Crystal record: NbW2MoC4 (P-3m1)

This crystal was modelled from NbW2MoN4 (P-3m1; itself made from MoN by substitution) by replacing N by C.

r2SCAN: meta-GGA DFT (our DFT code), gave the structure
PBEsol: plane-wave DFT (our DFT code), relaxed for itself
SevenNet-l3i5: machine-learned potential, relaxed for itself

Computing times, on virtual CPUs of a shared Intel Xeon (Granite Rapids) server
Method | k-points | One run
r2SCAN (our DFT code) | 15×15×3 | 60 s on 1 CPU
r2SCAN (VASP) | 15×15×3 | not given
PBEsol (our DFT code) | 15×15×3 | 35 s on 1 CPU
r2SCAN+D3(BJ) (our DFT code) | 15×15×3 | 32 s on 1 CPU
SevenNet-l3i5 | n/a | under 1 s on 1 CPU
One run is the wall time to compute the 8-atom cell from scratch, at fixed geometry with those k-points, plus any analysis of its bands, orbitals and charges, which differs between methods.

The formation energy's elemental references include diamond-cubic C. The density of states is a broadened average over interpolated bands, and can be 20% or more from the value at the Fermi level itself.

Property | Method and value
Formation energy (eV/atom) | r2SCAN gives −0.054, PBEsol gives −0.074, SevenNet-l3i5 gives 0.057
Volume per atom (Å³) | r2SCAN gives 10.79, PBEsol gives 10.61, SevenNet-l3i5 gives 10.93
Bulk modulus (GPa) | PBEsol gives 360, SevenNet-l3i5 gives 281
Density of states at E_F (states/eV per atom) | r2SCAN gives 0.40, PBEsol gives 0.41
Shear modulus (GPa) | PBEsol gives 230, SevenNet-l3i5 gives 137
Debye temperature from elasticity (K) | PBEsol gives 662, SevenNet-l3i5 gives 518

It has no band gap in r2SCAN, and the states at the Fermi level are mainly W d and Nb d.

At 0 K, SevenNet-l3i5 finds no imaginary vibration in a supercell of 32 atoms.

data_NbW2MoC4
_symmetry_space_group_name_H-M 'P-3m1'
_symmetry_Int_Tables_number 164
_cell_length_a 2.951
_cell_length_b 2.951
_cell_length_c 11.451
_cell_angle_alpha 90
_cell_angle_beta 90
_cell_angle_gamma 120
loop_
_atom_site_label
_atom_site_fract_x
_atom_site_fract_y
_atom_site_fract_z
C1 0.3333 0.6667 0.1237
C2 0.6667 0.3333 0.3674
Nb1 0 0 0.5
Mo1 0 0 0
W1 0 0 0.248